Relaxed structures: Fe7Ga3

In Fe7Ga3, every Fe atom was replaced by Cr or Ru. Each began in the structure of Fe7Ga3, and the atoms and the lattice relaxed within its symmetry.

Fe7Ga3 (C2/m), spin-polarized, relaxed in PBEsol:
{"group": "C2/m", "cell": {"a": 12.999, "b": 3.642, "c": 5.096, "beta": 103.15}, "sites": [["Fe", "2a", 0, 0, 0], ["Fe", "4i", 0.0994, 0.5, 0.8174], ["Fe", "4i", 0.0997, 0.5, 0.3144], ["Fe", "4i", 0.1986, 0, 0.6099], ["Ga", "2c", 0, 0, 0.5], ["Ga", "4i", 0.1971, 0, 0.1213]]}

Fe7Ga3 (C2/m), spin-polarized, relaxed in r2SCAN+rVV10:
{"group": "C2/m", "cell": {"a": 13.173, "b": 3.647, "c": 5.177, "beta": 101.99}, "sites": [["Fe", "2a", 0, 0, 0], ["Fe", "4i", 0.0972, 0.5, 0.3075], ["Fe", "4i", 0.1006, 0.5, 0.8121], ["Fe", "4i", 0.1991, 0, 0.6079], ["Ga", "2c", 0, 0, 0.5], ["Ga", "4i", 0.1974, 0, 0.1191]]}

Ru7Ga3 (C2/m), unstable to distortion according to a learned potential, relaxed in r2SCAN+rVV10:
{"group": "C2/m", "cell": {"a": 12.474, "b": 4.329, "c": 5.196, "beta": 104.08}, "sites": [["Ga", "2c", 0, 0, 0.5], ["Ga", "4i", 0.1996, 0, 0.2887], ["Ru", "2a", 0, 0, 0], ["Ru", "4i", 0.0899, 0.5, 0.9169], ["Ru", "4i", 0.1036, 0.5, 0.4187], ["Ru", "4i", 0.1993, 0, 0.8008]]}

Ru7Ga3 (C2/m), held on the lattice of Fe7Ga3, relaxed in r2SCAN (doubtful: two programs disagree under PBEsol):
{"group": "C2/m", "cell": {"a": 13.228, "b": 3.662, "c": 5.197, "beta": 102.05}, "sites": [["Ga", "2c", 0, 0, 0.5], ["Ga", "4i", 0.1924, 0, 0.1175], ["Ru", "2a", 0, 0, 0], ["Ru", "4i", 0.0933, 0.5, 0.3295], ["Ru", "4i", 0.1068, 0.5, 0.824], ["Ru", "4i", 0.2052, 0, 0.6212]]}

Ru7Ga3 (C2/m), held on the lattice of Fe7Ga3, relaxed in PBEsol (doubtful: two programs disagree under PBEsol):
{"group": "C2/m", "cell": {"a": 12.999, "b": 3.642, "c": 5.096, "beta": 103.15}, "sites": [["Ga", "2c", 0, 0, 0.5], ["Ga", "4i", 0.1932, 0, 0.1178], ["Ru", "2a", 0, 0, 0], ["Ru", "4i", 0.0933, 0.5, 0.3277], ["Ru", "4i", 0.1068, 0.5, 0.8244], ["Ru", "4i", 0.2049, 0, 0.6215]]}

Ru7Ga3 (C2/m), held on the lattice of Fe7Ga3, relaxed in r2SCAN+rVV10:
{"group": "C2/m", "cell": {"a": 13.17, "b": 3.649, "c": 5.176, "beta": 101.99}, "sites": [["Ga", "2c", 0, 0, 0.5], ["Ga", "4i", 0.1926, 0, 0.1174], ["Ru", "2a", 0, 0, 0], ["Ru", "4i", 0.0933, 0.5, 0.3292], ["Ru", "4i", 0.1069, 0.5, 0.8242], ["Ru", "4i", 0.2051, 0, 0.6211]]}
